Orthorhombic Pd4ZnCuAl2 from first principles

This crystal was modelled from Pd2CuAl (I4/mmm) by replacing 50% of the Cu by Zn in an ordered pattern.

Method
Structure relaxed by r2SCAN in our DFT code. Relaxed separately: the hybrid HSE06 (our DFT code), PBEsol (our DFT code) and the hybrid HISS (our DFT code).

Computing times, on virtual CPUs of a shared Intel Xeon server
Method | k-points | One run
r2SCAN (our DFT code) | 9×9×7 | 2.4 min on 1 CPU
PBEsol (our DFT code) | 9×9×7 | 72 s on 1 CPU
r2SCAN+SOC (our DFT code) | 9×9×7 | 2.3 min on 2 CPUs
TM (VASP) | 9×9×7 | not given
HSE06 (our DFT code) | 7×7×6 | 75 s on 6 CPUs
HISS (our DFT code) | 7×7×6 | 74 s on 6 CPUs
One run is the wall time to compute the 8-atom cell from scratch, at fixed geometry with those k-points, plus any analysis of its bands, orbitals and charges, which differs between methods.

HSE06 tends to make a metal's bands too wide and its moments too large, so a GGA is often nearer to measurement. HISS tends to make a metal's bands too wide and its moments too large, so a GGA is often nearer to measurement. HISS is a doubly range-separated hybrid on PBE, with exact exchange only at middle range. The density of states is a broadened average over interpolated bands, and can be 20% or more from the value at the Fermi level itself.

Structure
The crystal is orthorhombic (Cmmm). Its primitive cell in POSCAR format:
Pd4ZnCuAl2
1.0
-2.0239 2.0239 3.3779
2.0239 -2.0239 3.3779
4.0367 4.0367 0
Al Zn Cu Pd
2 1 1 4
Direct
0.5 0.5 0
0 0 0.5
0 0 0
0.5 0.5 0.5
0.5 0 0.2502
0 0.5 0.7498
0 0.5 0.2502
0.5 0 0.7498

Properties
Property | r2SCAN | HSE06 | PBEsol | HISS
Formation energy (eV/atom) | −0.695 | −0.832 | −0.695 | n/a
Volume per atom (Å³) | 13.80 | 13.91 | 13.62 | 13.84
Bulk modulus (GPa) | n/a | 161 | 177 | 164
Density of states within 0.4 eV of E_F (states/eV per atom) | 0.32 | 0.27 | 0.31 | 0.27
Shear modulus (GPa) | n/a | n/a | 63 | 43
Debye temperature from elasticity (K) | n/a | n/a | 365 | 303

It has no band gap in r2SCAN. It has none in HSE06 or HISS either. The machine-learned potential MACE-MPA-0 has no result, as it relaxes the crystal to another structure.

Stability
At 0 K, r2SCAN finds no imaginary vibration at the zone centre. Its r2SCAN energy of mixing from Pd2CuAl and Pd2ZnAl in the I4/mmm structure is +5 meV/atom.